Relaxed structures: ZrCl3

In ZrCl3, one Zr atom in 6 was replaced by Sn or Hf. All runs used one cell of 24 atoms, in which the atoms and the lattice relaxed.

ZrCl3 (P63/mcm), relaxed in r2SCAN+D3(BJ) (VASP):
{"group": "P6_3/mcm", "cell": {"a": 6.344, "c": 6.01}, "sites": [["Cl", "6g", 0, 0.3235, 0.25], ["Zr", "2b", 0, 0, 0]]}

Sn substituting for Zr in ZrCl3 (P63/mcm), 1 in 6, relaxed in r2SCAN+D3(BJ) (VASP):
{"group": "R-3m", "cell": {"a": 10.902, "c": 19.087}, "sites": [["Cl", "18h", 0.106, 0.212, 0.6066], ["Cl", "18h", 0.1074, 0.2148, 0.921], ["Cl", "18h", 0.109, 0.218, 0.2366], ["Sn", "3b", 0, 0, 0.5], ["Zr", "3a", 0, 0, 0], ["Zr", "6c", 0, 0, 0.1599], ["Zr", "6c", 0, 0, 0.3154]]}

Sn substituting for Zr in ZrCl3 (P63/mcm), 1 in 6, relaxed in PBE+D3(BJ) (VASP):
{"group": "R-3m", "cell": {"a": 10.924, "c": 19.101}, "sites": [["Cl", "18h", 0.1063, 0.2125, 0.6067], ["Cl", "18h", 0.1072, 0.2145, 0.9209], ["Cl", "18h", 0.1087, 0.2174, 0.2366], ["Sn", "3b", 0, 0, 0.5], ["Zr", "3a", 0, 0, 0], ["Zr", "6c", 0, 0, 0.16], ["Zr", "6c", 0, 0, 0.3158]]}

Hf substituting for Zr in ZrCl3 (P63/mcm), 1 in 6, relaxed in r2SCAN+D3(BJ) (VASP):
{"group": "R-3m", "cell": {"a": 10.978, "c": 17.98}, "sites": [["Cl", "18h", 0.107, 0.2141, 0.5809], ["Cl", "18h", 0.108, 0.2161, 0.2504], ["Cl", "18h", 0.1081, 0.2162, 0.9164], ["Hf", "3b", 0, 0, 0.5], ["Zr", "3a", 0, 0, 0], ["Zr", "6c", 0, 0, 0.1669], ["Zr", "6c", 0, 0, 0.3335]]}

Hf substituting for Zr in ZrCl3 (P63/mcm), 1 in 6, relaxed in PBE+D3(BJ) (VASP):
{"group": "R-3m", "cell": {"a": 10.972, "c": 17.993}, "sites": [["Cl", "18h", 0.1071, 0.2143, 0.5813], ["Cl", "18h", 0.1082, 0.2164, 0.2503], ["Cl", "18h", 0.1082, 0.2164, 0.9166], ["Hf", "3b", 0, 0, 0.5], ["Zr", "3a", 0, 0, 0], ["Zr", "6c", 0, 0, 0.1668], ["Zr", "6c", 0, 0, 0.3331]]}
